Relaxed structures: NiCuAl

Films of NiCuAl with (010) faces were cut to different thicknesses. Each has the bulk's composition, and bare surfaces. Indices refer to the conventional cell of the ordered crystal (Cm). The in-plane lattice was held at the bulk's, and all atoms relaxed.

The (010) surface of NiCuAl (Cm), 4.1 Å film, relaxed in PBE:
18
Lattice="5.2024 -0.0011 0 -2.4569 10.44 0 0 0 15.7304" pbc="T T F"
Al 1.465 5.428 6.389
Al -1.274 8.545 6.433
Cu 1.358 8.603 6.527
Cu 1.302 1.725 6.641
Ni -1.164 5.308 6.599
Ni 3.949 1.716 6.705
Al -0.06 3.537 7.865
Cu 2.59 3.57 7.865
Cu 0.095 6.961 7.865
Ni 2.716 6.969 7.865
Ni -2.383 10.278 7.865
Al 0.219 10.426 7.865
Ni 3.949 1.716 9.025
Cu 1.302 1.725 9.089
Ni -1.164 5.308 9.131
Cu 1.358 8.603 9.204
Al 1.465 5.428 9.342
Al -1.274 8.545 9.297

The (010) surface of NiCuAl (Cm), 5.5 Å film, relaxed in PBE:
24
Lattice="5.2024 -0.0011 0 -2.4569 10.44 0 0 0 17.0956" pbc="T T F"
Cu 1.29 1.565 6.365
Ni 3.958 1.591 6.513
Al 1.447 5.751 6.596
Al -1.264 8.295 6.658
Cu 1.355 8.383 6.691
Ni -1.128 5.686 6.799
Al -0.074 3.582 7.362
Cu 2.59 3.625 7.404
Al 0.235 10.321 7.69
Ni -2.384 10.184 7.766
Ni 2.69 7.036 8.27
Cu 0.1 7.055 8.373
Cu 1.329 1.835 8.723
Ni 3.918 1.816 8.825
Ni -1.156 4.964 9.33
Al 1.463 5.101 9.406
Al -1.302 8.803 9.734
Cu 1.362 8.845 9.691
Ni 0.1 0.466 10.297
Al -0.036 3.075 10.438
Cu 2.583 3.163 10.404
Al 2.675 0.531 10.499
Ni 2.729 6.811 10.583
Cu 0.062 6.785 10.73

The (010) surface of NiCuAl (Cm), 6.8 Å film, relaxed in PBE:
30
Lattice="5.2024 -0.0011 0 -2.4569 10.44 0 0 0 18.4608" pbc="T T F"
Al 1.446 5.412 6.396
Al -1.263 8.552 6.418
Cu 1.362 8.595 6.533
Cu 1.306 1.747 6.667
Ni 3.958 1.728 6.746
Ni -1.176 5.298 6.667
Al 2.69 0.012 7.768
Al -0.069 3.498 7.804
Cu 2.587 3.52 7.842
Ni -2.377 10.322 7.766
Cu 0.089 6.977 7.886
Ni 2.712 6.976 7.852
Cu 1.285 1.686 9.23
Ni 3.937 1.681 9.23
Ni -1.138 5.228 9.23
Al 1.505 5.345 9.23
Al -1.311 8.661 9.23
Cu 1.368 8.709 9.23
Cu 2.587 3.52 10.619
Cu 0.089 6.977 10.575
Ni 2.712 6.976 10.609
Al 2.69 0.012 10.693
Al -0.069 3.498 10.657
Ni -2.377 10.322 10.694
Ni 3.958 1.728 11.715
Cu 1.306 1.747 11.794
Ni -1.176 5.298 11.794
Cu 1.362 8.595 11.928
Al -1.263 8.552 12.043
Al 1.446 5.412 12.065

The (010) surface of NiCuAl (Cm), 8.2 Å film, relaxed in PBE:
36
Lattice="5.2024 -0.0011 0 -2.4569 10.44 0 0 0 19.826" pbc="T T F"
Al 1.44 5.609 6.46
Al -1.26 8.357 6.52
Cu 1.297 1.719 6.623
Ni -1.162 5.535 6.648
Cu 1.368 8.43 6.592
Ni 3.96 1.706 6.713
Al -0.088 3.605 7.639
Cu 2.586 3.621 7.693
Al 0.241 10.361 7.673
Ni -2.37 10.229 7.768
Cu 0.092 6.977 8.121
Ni 2.706 6.965 8.059
Cu 1.305 1.726 9.066
Ni 3.939 1.709 9.1
Ni -1.151 5.221 9.34
Al 1.484 5.324 9.329
Al -1.306 8.629 9.37
Cu 1.369 8.67 9.377
Cu 2.598 3.45 10.449
Ni 0.078 0.001 10.486
Al 2.712 0.104 10.497
Al -0.077 3.409 10.456
Ni 2.711 6.929 10.726
Cu 0.076 6.946 10.76
Cu 1.32 1.757 11.705
Ni 3.934 1.745 11.767
Ni -1.142 5.009 12.058
Cu 1.357 8.841 12.134
Al 1.469 5.141 12.153
Al -1.316 8.825 12.187
Ni 2.731 6.926 13.113
Ni 0.067 0.315 13.178
Cu 2.596 3.21 13.234
Cu 0.068 6.939 13.203
Al -0.031 3.137 13.306
Al 2.669 0.389 13.366
